Computed properties of Li2ZnSiO4 (C2/m)

This crystal was derived from Cu2ZnSiO4 (C2/m; itself made from CuInO2 by substitution) by replacing Cu by Li.

How was it computed?
r2SCAN: meta-GGA DFT (VASP), gave the structure
RPA@r2SCAN: random-phase approximation (VASP), at the r2SCAN geometry

Computing times, on virtual CPUs of a shared Intel Xeon server
Method | k-points | One run
r2SCAN (VASP) | 14×14×8 | 8.1 min on 16 CPUs
RPA@r2SCAN (VASP) | n/a | 34 min on 16 CPUs
One run is the wall time to compute the 8-atom cell from scratch, at fixed geometry with those k-points, plus any analysis of its bands, orbitals and charges, which differs between methods. The RPA's time for a cell covers about twenty starts of its program, on the primitive cell and several k-meshes, which count as one run.

The cell's proportions changed by 98% as it relaxed. The RPA's numerical error is about 5 meV per atom in a crystal with a clear gap and 15 in one without, or at times three times that, so it doesn't resolve smaller differences.

Where are the atoms?
The crystal is monoclinic (C2/m). Its primitive cell in JSON:
{"lattice_angstrom": [[6.1116, -1.3936, -1.5628], [6.1116, 1.3936, -1.5628], [-2.3587, 0.0, 4.5144]], "species": ["O", "O", "O", "O", "Si", "Li", "Li", "Zn"], "fractional": [[0.1069, 0.1069, 0.3164], [0.8931, 0.8931, 0.6836], [0.6107, 0.6107, 0.9014], [0.3893, 0.3893, 0.0986], [0.5, 0.5, 0.0], [0.755, 0.755, 0.7558], [0.245, 0.245, 0.2442], [0.0, 0.0, 0.5]]}

What is known of its stability?
At 0 K, the machine-learned potential MACE-MPA-0 finds no imaginary vibration in a supercell of 64 atoms.

What does the calculation predict?
Band gap (eV): r2SCAN gives 4.52
Formation energy (eV/atom): r2SCAN gives −2.341, RPA@r2SCAN gives −2.367
Volume per atom (Å³): r2SCAN gives 8.33

In r2SCAN the gap is indirect; the valence edge is mainly O p; the conduction edge is mainly O s and Zn s. GAM in the program VASP disagrees on the volume per atom, giving 9.01 Å³.